Relaxed structures: HfSiC2

In HfSiC2, every Hf atom was replaced by Ti, Nb or Ta. Each began in the structure of HfSiC2, and the atoms and the lattice relaxed within its symmetry.

HfSiC2 (P3m1), relaxed in PBEsol (GPAW):
{"group": "P3m1", "cell": {"a": 3.299, "c": 11.077}, "sites": [["C", "1a", 0, 0, 0.2508], ["C", "1b", "1/3", "2/3", 0.7524], ["C", "1c", "2/3", "1/3", 0.0282], ["C", "1c", "2/3", "1/3", 0.4747], ["Hf", "1b", "1/3", "2/3", 0.9483], ["Hf", "1c", "2/3", "1/3", 0.675], ["Si", "1a", 0, 0, 0.4242], ["Si", "1c", "2/3", "1/3", 0.1984]]}

TiSiC2 (P3m1), held on the lattice of HfSiC2, relaxed in PBEsol (GPAW):
{"group": "P3m1", "cell": {"a": 3.299, "c": 11.076}, "sites": [["C", "1a", 0, 0, 0.25], ["C", "1b", "1/3", "2/3", 0.7506], ["C", "1c", "2/3", "1/3", 0.0147], ["C", "1c", "2/3", "1/3", 0.4864], ["Si", "1a", 0, 0, 0.4312], ["Si", "1c", "2/3", "1/3", 0.193], ["Ti", "1b", "1/3", "2/3", 0.9427], ["Ti", "1c", "2/3", "1/3", 0.6833]]}
